Relaxed structures: Al2GaB3N3P3

One point defect at a time was put into Al2GaB3N3P3: Ga-on-B antisite (site 1 of 2); Al-on-B antisite (site 2 of 2); P vacancy. The perfect cell has 36 atoms. Its lattice was held, and the atoms relaxed.

Al2GaB3N3P3 (P31m), relaxed in PBE+D3(BJ) (VASP):
{"group": "P31m", "cell": {"a": 5.493, "c": 6.585}, "sites": [["Al", "2b", "1/3", "2/3", 0.5], ["B", "1a", 0, 0, 0], ["B", "2b", "1/3", "2/3", 0], ["Ga", "1a", 0, 0, 0.5001], ["N", "3c", 0, 0.6598, 0.5], ["P", "3c", 0, 0.3333, 0]]}

A neutral Al-on-B antisite (site 2 of 2) in Al2GaB3N3P3 (P31m), 36-atom cell, relaxed in PBE+D3(BJ) (VASP):
{"group": "R3", "cell": {"a": 9.514, "c": 19.754}, "sites": [["Al", "3a", 0, 0, 0.1682], ["Al", "3a", 0, 0, 0.4552], ["Al", "3a", 0, 0, 0.5772], ["Al", "3a", 0, 0, 0.836], ["Al", "9b", 0.0038, 0.3361, 0.1732], ["B", "3a", 0, 0, 0.0049], ["B", "3a", 0, 0, 0.3381], ["B", "9b", 0.0036, 0.6694, 0.3368], ["B", "9b", 0.0037, 0.3342, 0.3366], ["Ga", "9b", 0.0006, 0.6672, 0.1722], ["N", "9b", 0.0965, 0.1993, 0.5068], ["N", "9b", 0.1054, 0.2205, 0.8379], ["N", "9b", 0.1069, 0.2202, 0.1702], ["P", "9b", 0.2149, 0.1075, 0.6603], ["P", "9b", 0.2214, 0.443, 0.0107], ["P", "9b", 0.2216, 0.4432, 0.6688]]}

A neutral P vacancy in Al2GaB3N3P3 (P31m), 36-atom cell, spin-polarized, relaxed in PBE+D3(BJ) (VASP):
35
Lattice="4.7569 -6.5847 2.7464 -4.7569 -6.5847 2.7464 0 -6.5847 -5.4927" pbc="T T T"
N -0.001 -9.892 -3.626
B -4.749 -13.174 -2.742
B -1.589 -13.174 -2.742
Al -1.589 -9.898 -2.747
Al 1.583 -9.896 -2.745
B -1.58 -6.585 -2.747
P 0.024 -13.166 -1.877
P 3.152 -13.168 -1.877
P -3.169 -13.181 -1.83
P 0.033 -6.582 -1.788
N -1.622 -16.483 -0.936
N 1.616 -16.479 -0.935
N -1.62 -9.896 -0.935
N 1.616 -9.843 -0.933
Ga -0.001 -16.482 0
B -3.169 -13.174 -0.005
B -0.001 -13.169 -0.001
Al -3.173 -9.898 -0.003
Ga -0.001 -9.837 -0.001
Al 3.169 -9.831 -0.002
B -3.169 -6.585 0.006
Ga -0.004 -3.303 -0.003
B 0.093 -6.597 0.054
B 3.081 -6.59 0.055
P 1.588 -13.165 0.917
P -1.532 -6.582 0.922
P -1.613 -13.166 0.959
N -3.141 -9.892 1.812
N 3.134 -9.832 1.809
N -0.002 -16.479 1.867
N 0 -9.843 1.867
B 1.588 -6.59 2.641
Al -1.586 -9.896 2.744
Al 1.583 -9.831 2.746
P -0.05 -13.168 3.668
